Relaxed structures from a DFT study of Pb on W's site in WO3 (P21/c)

They can include metastable forms and reference structures, such as a clean host or a free molecule. Learned potentials proposed many of the starting structures, and made any amorphous part.

A periodic cell (48 O, 1 Pb and 15 W atoms, charge +1, net moment 1 μB), relaxed in DD-RSH-CAM:
64
Lattice="0 -10.3897 0 10.5708 0 0.0118 5.0934 -5.1948 7.7434" pbc="T T T"
O 3.743 -6.825 0.04
O 4.046 -1.51 0.038
O 9.191 -1.523 0.027
O 9.425 -6.731 0.096
O 0.323 -9.444 0.44
O 5.037 -5.095 1.528
O 2.566 -10.633 1.664
W 6.499 -9.043 1.7
O 7.736 -5.277 1.694
W 6.434 -4.028 1.695
W 1.194 -3.829 1.698
O 8.079 -10.406 1.831
O 5.257 -10.326 1.849
O 5.439 -7.627 1.947
O 2.406 -5.347 1.889
O 10.343 -4.925 1.853
O 10.738 -2.218 1.941
O 8.041 -7.864 2.089
O 2.76 -2.796 2.121
O 5.393 -2.521 2.14
W 9.035 -11.86 2.239
W 3.893 -11.751 2.224
W 3.804 -6.468 2.188
Pb 11.887 -9.168 2.32
O 2.937 -7.998 2.297
W 9.197 -6.511 2.265
O 7.959 -2.808 2.287
O 10.701 -7.487 2.401
O 6.39 -4.311 3.727
O 6.54 -9.24 3.825
O 3.811 -11.452 3.917
O 9.284 -11.522 3.918
O 4.028 -6.204 3.873
O 8.991 -6.172 3.944
O 11.73 -3.973 3.856
O 11.592 -9.796 4.192
W 6.409 -3.813 5.403
O 4.993 -13.137 5.537
O 7.658 -12.965 5.476
W 6.55 -9.09 5.544
O 12.966 -7.775 5.526
O 10.288 -7.893 5.625
W 11.83 -3.879 5.578
O 12.997 -12.923 5.733
O 5.008 -7.954 5.692
O 7.689 -7.719 5.703
O 10.313 -13.122 5.78
W 11.688 -8.962 5.8
O 13.107 -5.213 5.844
O 5.24 -10.511 5.929
O 7.822 -10.386 5.876
O 10.486 -5.285 5.941
O 5.229 -5.319 5.987
W 9.171 -11.71 6.12
W 14.393 -11.587 6.149
W 14.487 -6.498 6.065
W 9.056 -6.348 6.101
O 7.775 -5.101 6.056
O 13.137 -10.341 6.189
O 10.439 -10.5 6.305
O 6.356 -14.02 7.584
O 11.76 -14.193 7.725
O 6.428 -8.944 7.731
O 11.725 -8.73 7.732

A periodic cell (48 O, 1 Pb and 15 W atoms), relaxed in DD-RSH-CAM:
64
Lattice="0 -10.3897 0 10.5708 0 0.0118 5.0934 -5.1948 7.7434" pbc="T T T"
O 6.789 -8.949 0.03
O 1.47 -3.771 0.01
O 4.018 -6.621 0.071
O 6.243 -3.862 0.054
O 4.163 -1.659 0.077
O 9.476 -1.224 0.113
O 2.737 -10.655 1.545
O 7.703 -5.365 1.68
W 1.435 -3.885 1.738
W 6.752 -9.002 1.753
O 2.574 -8.062 1.846
O 10.322 -4.904 1.843
W 6.319 -4.149 1.783
O 5.394 -10.437 1.879
O 8.081 -10.39 1.913
O 2.41 -5.412 1.911
O 7.964 -2.808 1.88
Pb 11.351 -9.527 1.959
O 5.285 -7.857 2.021
O 5.003 -5.258 2.047
O 10.728 -2.349 2.015
W 4.056 -11.61 2.105
O 7.963 -7.766 2.158
W 3.712 -6.839 2.212
O 2.769 -2.78 2.163
W 9.089 -1.555 2.18
O 5.363 -2.634 2.267
W 9.261 -6.26 2.409
O 10.484 -7.476 2.453
O 6.765 -4.168 3.835
O 9.123 -11.771 3.914
O 3.762 -11.328 3.912
O 6.551 -9.231 3.889
O 11.733 -4.068 3.879
O 3.68 -6.756 3.952
O 9.015 -5.942 4.091
O 12.128 -9.25 4.16
O 5.059 -13.081 5.221
O 10.303 -7.824 5.544
W 6.417 -3.764 5.503
O 13.011 -12.909 5.637
W 6.668 -9.086 5.605
W 11.918 -3.929 5.59
O 7.729 -7.651 5.697
O 5.23 -5.336 5.71
O 10.357 -13.162 5.838
O 7.688 -12.924 5.808
W 3.842 -11.507 5.772
W 11.676 -8.913 5.775
O 5.286 -10.497 5.935
O 10.522 -10.519 5.875
O 7.912 -10.335 5.894
O 5.063 -7.975 5.857
O 13.169 -5.186 5.853
W 9.257 -11.769 6.095
W 14.55 -6.559 6.112
O 10.534 -5.263 6.091
O 12.974 -7.709 6.158
W 9.086 -6.302 6.172
O 13.202 -10.363 6.269
O 7.797 -5.088 6.318
O 5.748 -13.856 7.501
O 14.954 -13.649 7.588
O 14.71 -12.294 7.578

A periodic cell (48 O, 1 Pb and 15 W atoms, charge -2), relaxed in DD-RSH-CAM:
64
Lattice="0 -10.3897 0 10.5708 0 0.0118 5.0934 -5.1948 7.7434" pbc="T T T"
O 3.934 -6.725 0.023
O 9.308 -6.73 0.033
O 4.048 -1.576 0.013
O 9.211 -1.577 0.014
O 2.499 -10.717 1.594
O 10.133 -10.24 1.646
W 6.532 -9.222 1.682
Pb 1.257 -9.1 1.692
O 5.085 -4.996 1.737
W 1.276 -4.026 1.68
W 6.546 -3.882 1.73
O 5.05 -10.21 1.794
O 2.458 -5.373 1.802
O 7.751 -5.275 1.754
O 10.347 -5 1.789
O 7.676 -10.557 1.852
O 8.01 -7.931 2.084
O 5.486 -7.584 2.078
O 8.015 -2.696 2.136
O 5.399 -2.404 2.124
O 10.736 -2.44 2.093
W 3.83 -11.765 2.202
W 9.298 -11.744 2.209
O 2.893 -7.92 2.188
O 10.653 -7.473 2.222
W 4.014 -6.552 2.221
W 9.135 -6.548 2.229
O 2.766 -2.842 2.156
O 6.481 -9.275 3.848
O 3.783 -11.411 3.9
O 9.296 -11.449 3.919
O 11.768 -9.45 3.923
O 3.987 -6.238 3.927
O 9.055 -6.248 3.935
O 6.491 -4.146 3.864
O 11.765 -4.11 3.862
O 4.94 -13.096 5.496
O 7.719 -12.838 5.474
W 6.459 -14.111 5.61
W 6.465 -9.014 5.555
W 11.743 -8.996 5.591
O 10.279 -7.947 5.597
O 12.965 -7.701 5.589
W 11.75 -3.827 5.568
O 10.284 -13.149 5.685
O 12.943 -12.888 5.672
O 5.001 -7.953 5.664
O 7.671 -7.704 5.667
O 7.88 -10.309 5.936
O 5.273 -10.528 5.964
O 5.258 -5.325 6.028
O 10.566 -5.346 5.96
O 7.892 -5.113 5.997
O 13.156 -5.123 5.95
W 9.135 -11.612 6.069
W 14.409 -11.608 6.077
O 10.555 -10.526 6.078
O 13.161 -10.307 6.051
W 9.112 -6.399 6.07
W 14.432 -6.407 6.074
O 6.445 -13.888 7.451
O 11.698 -14.147 7.708
O 6.433 -8.934 7.712
O 11.693 -8.817 7.74

A periodic cell (48 O, 1 Pb and 15 W atoms, charge -3, net moment 1 μB), relaxed in DD-RSH-CAM:
64
Lattice="0 -10.3897 0 10.5708 0 0.0118 5.0934 -5.1948 7.7434" pbc="T T T"
O 3.967 -6.709 0.024
O 9.317 -6.715 0.028
O 6.592 -3.595 0.013
O 4.073 -1.572 0.016
O 9.225 -1.578 0.022
O 2.481 -10.721 1.58
O 10.122 -10.213 1.653
W 6.536 -9.211 1.685
Pb 1.253 -9.067 1.691
O 7.721 -5.29 1.738
O 5.063 -4.962 1.747
W 1.274 -4.017 1.682
W 6.541 -3.849 1.733
O 7.66 -10.573 1.839
O 5.035 -10.182 1.798
O 2.432 -5.387 1.792
O 10.322 -4.96 1.791
O 8.033 -7.945 2.062
O 5.513 -7.555 2.077
O 2.791 -2.846 2.123
O 8.046 -2.717 2.129
O 5.421 -2.373 2.134
O 10.761 -2.406 2.091
W 3.822 -11.745 2.179
W 9.302 -11.729 2.192
O 2.929 -7.928 2.156
O 10.663 -7.427 2.214
W 4.024 -6.536 2.201
W 9.122 -6.524 2.21
O 6.491 -9.274 3.83
O 11.777 -4.109 3.842
O 3.75 -11.407 3.873
O 9.277 -11.445 3.898
O 11.778 -9.431 3.883
O 3.966 -6.235 3.904
O 9.026 -6.236 3.911
O 6.506 -4.118 3.863
O 5.015 -13.019 5.507
O 7.77 -12.87 5.522
W 6.474 -9.116 5.552
W 11.737 -9.076 5.574
O 10.349 -7.87 5.583
O 13.006 -7.725 5.601
W 11.757 -3.925 5.562
W 6.447 -3.832 5.633
O 10.37 -13.073 5.692
O 12.985 -12.915 5.687
O 5.076 -7.877 5.671
O 7.708 -7.725 5.682
O 5.223 -10.47 5.917
O 7.865 -10.314 5.929
O 10.51 -5.288 5.919
O 13.14 -5.138 5.945
W 9.12 -11.705 6.049
O 10.516 -10.454 6.025
O 13.137 -10.304 6.03
O 5.202 -5.267 5.995
O 7.869 -5.129 5.994
W 14.371 -11.688 6.058
W 9.076 -6.482 6.058
W 14.418 -6.502 6.062
O 6.445 -13.87 7.464
O 11.691 -14.149 7.714
O 6.426 -8.93 7.717

A periodic cell (48 O, 1 Pb and 15 W atoms, charge -1, net moment 1 μB), relaxed in DD-RSH-CAM:
64
Lattice="0 -10.3897 0 10.5708 0 0.0118 5.0934 -5.1948 7.7434" pbc="T T T"
O 3.931 -6.74 0.019
O 9.317 -6.734 0.046
O 2.534 -10.691 1.584
O 10.148 -10.259 1.616
W 6.537 -9.226 1.675
O 7.737 -5.267 1.701
O 5.089 -4.991 1.688
W 1.272 -4.034 1.674
W 6.545 -3.875 1.657
O 7.69 -10.556 1.841
O 5.065 -10.224 1.801
O 2.464 -5.366 1.806
O 10.345 -5.009 1.795
Pb 1.251 -9.13 1.87
O 7.999 -7.919 2.084
O 5.482 -7.585 2.066
O 2.763 -2.826 2.132
O 8.008 -2.711 2.107
O 5.41 -2.418 2.105
O 10.728 -2.446 2.088
W 3.837 -11.772 2.203
W 9.291 -11.753 2.201
O 2.89 -7.904 2.204
W 4.025 -6.545 2.216
W 9.121 -6.538 2.237
O 10.624 -7.484 2.29
O 6.485 -9.274 3.845
O 6.481 -4.185 3.804
O 3.799 -11.459 3.91
O 9.274 -11.47 3.911
O 4.028 -6.209 3.921
O 8.983 -6.197 3.936
O 11.775 -4.107 3.861
O 11.769 -9.535 3.974
O 7.722 -12.917 5.5
W 6.466 -3.791 5.489
O 4.997 -13.138 5.576
W 6.47 -9.031 5.551
W 11.737 -8.968 5.622
O 10.29 -7.913 5.561
O 12.981 -7.706 5.555
W 11.761 -3.833 5.564
O 10.306 -13.13 5.677
O 12.973 -12.906 5.676
O 5.014 -7.936 5.659
O 7.682 -7.714 5.672
O 5.261 -10.531 5.949
O 7.858 -10.348 5.919
O 10.527 -5.325 5.944
O 13.154 -5.145 5.938
W 9.151 -11.619 6.07
W 14.392 -11.599 6.094
O 10.531 -10.501 6.096
O 13.16 -10.309 6.079
W 9.091 -6.393 6.067
W 14.45 -6.411 6.068
O 5.273 -5.287 6.086
O 7.834 -5.097 6.079
O 6.438 -13.694 7.57
O 11.698 -14.158 7.7
O 6.426 -8.949 7.706
O 11.69 -8.774 7.675
O 9.153 -6.776 7.741
O 14.297 -6.781 7.74

A periodic cell (48 O, 1 Pb and 15 W atoms, charge -1, net moment 1 μB), relaxed in DD-RSH-CAM:
64
Lattice="0 -10.3897 0 10.5708 0 0.0118 5.0934 -5.1948 7.7434" pbc="T T T"
O 6.741 -8.95 0.012
O 4.127 -6.514 0.034
O 6.187 -3.949 0.015
O 1.428 -3.74 0.008
O 4.142 -1.564 0.035
O 9.383 -6.632 0.096
O 9.549 -1.239 0.058
O 2.735 -10.641 1.623
W 6.705 -9.011 1.739
O 2.604 -8.04 1.725
W 1.421 -3.852 1.735
O 7.968 -2.818 1.736
O 7.653 -5.343 1.757
W 6.297 -4.138 1.766
O 5.4 -10.396 1.895
O 8.076 -10.412 1.854
O 2.391 -5.396 1.873
O 10.331 -4.861 1.902
O 5.295 -7.798 2.018
O 10.743 -2.306 2.02
Pb 11.379 -9.62 2.137
O 7.971 -7.811 2.137
O 4.958 -5.204 2.118
O 2.792 -2.776 2.139
W 9.062 -1.559 2.128
W 4.044 -11.597 2.243
W 3.693 -6.809 2.184
O 5.394 -2.582 2.198
W 9.293 -6.312 2.302
O 10.563 -7.479 2.358
O 6.74 -4.012 3.823
O 9.028 -11.844 3.869
O 6.562 -9.238 3.876
O 3.589 -6.786 3.926
O 11.788 -4.013 3.882
O 3.835 -11.367 3.952
O 9.024 -6.067 4.007
O 12.219 -9.055 4.132
O 5.049 -13.062 5.491
W 6.463 -3.753 5.525
W 6.627 -9.112 5.594
O 10.281 -7.859 5.58
O 5.245 -5.368 5.569
W 11.918 -3.915 5.599
O 13.016 -12.888 5.733
O 10.545 -10.518 5.695
O 7.683 -7.666 5.72
O 10.34 -13.158 5.8
W 11.73 -8.894 5.774
O 5.011 -8.003 5.781
O 13.181 -5.167 5.844
O 7.677 -12.894 5.906
O 7.922 -10.33 5.875
O 5.301 -10.501 5.983
W 3.998 -6.539 6.045
O 10.541 -5.266 6.002
W 9.281 -11.724 6.054
W 14.406 -11.543 6.14
W 9.097 -6.334 6.119
O 13.154 -10.299 6.179
O 12.932 -7.652 6.228
O 7.798 -5.082 6.188
O 5.823 -14.291 7.546
O 15.116 -14.289 7.716

A periodic cell (48 O and 16 W atoms), relaxed in DD-RSH-CAM:
64
Lattice="0 -10.3897 0 10.5708 0 0.0118 5.0934 -5.1948 7.7434" pbc="T T T"
O 4.042 -6.712 0.031
O 9.244 -6.627 0.036
O 9.326 -1.514 0.035
O 3.954 -1.434 0.03
W 1.197 -9.181 1.667
W 6.729 -9.075 1.674
W 6.485 -3.983 1.675
W 1.444 -3.879 1.67
O 2.459 -10.491 1.804
O 7.778 -10.519 1.761
O 10.358 -10.279 1.82
O 5.126 -10.217 1.807
O 2.496 -5.322 1.752
O 7.747 -5.298 1.812
O 5.077 -5.082 1.825
O 10.413 -5.024 1.824
O 2.677 -7.918 2.033
O 7.961 -2.722 2.038
O 8.006 -7.874 2.071
O 5.365 -7.688 2.106
O 10.628 -7.655 2.069
O 2.719 -2.677 2.057
O 5.344 -2.459 2.059
O 10.65 -2.492 2.113
W 9.208 -11.835 2.2
W 4.024 -11.591 2.168
W 3.92 -6.641 2.193
W 9.309 -6.397 2.185
O 6.555 -9.318 3.832
O 11.762 -9.232 3.844
O 11.845 -4.119 3.838
O 6.477 -4.035 3.835
O 9.135 -11.568 3.906
O 3.911 -11.439 3.885
O 3.845 -6.377 3.901
O 9.196 -6.252 3.902
W 6.626 -9.118 5.544
W 11.698 -8.973 5.549
W 11.913 -3.92 5.55
W 6.415 -3.776 5.543
O 4.956 -13.122 5.649
O 12.958 -12.865 5.642
O 7.673 -7.676 5.638
O 10.294 -13.183 5.681
O 7.644 -12.873 5.705
O 5.011 -7.987 5.675
O 10.244 -7.923 5.66
O 12.931 -7.682 5.707
O 10.553 -10.541 5.922
O 7.906 -10.325 5.929
O 13.145 -10.275 5.935
O 5.265 -5.342 5.912
O 7.855 -5.081 5.93
O 13.189 -5.129 5.934
O 5.273 -10.515 5.973
O 10.556 -5.316 5.98
W 9.25 -11.762 6.057
W 14.393 -11.554 6.075
W 14.536 -6.568 6.061
W 9.106 -6.356 6.069
O 6.33 -14.136 7.702
O 11.75 -14.074 7.706
O 6.453 -8.888 7.701
O 11.615 -8.95 7.708
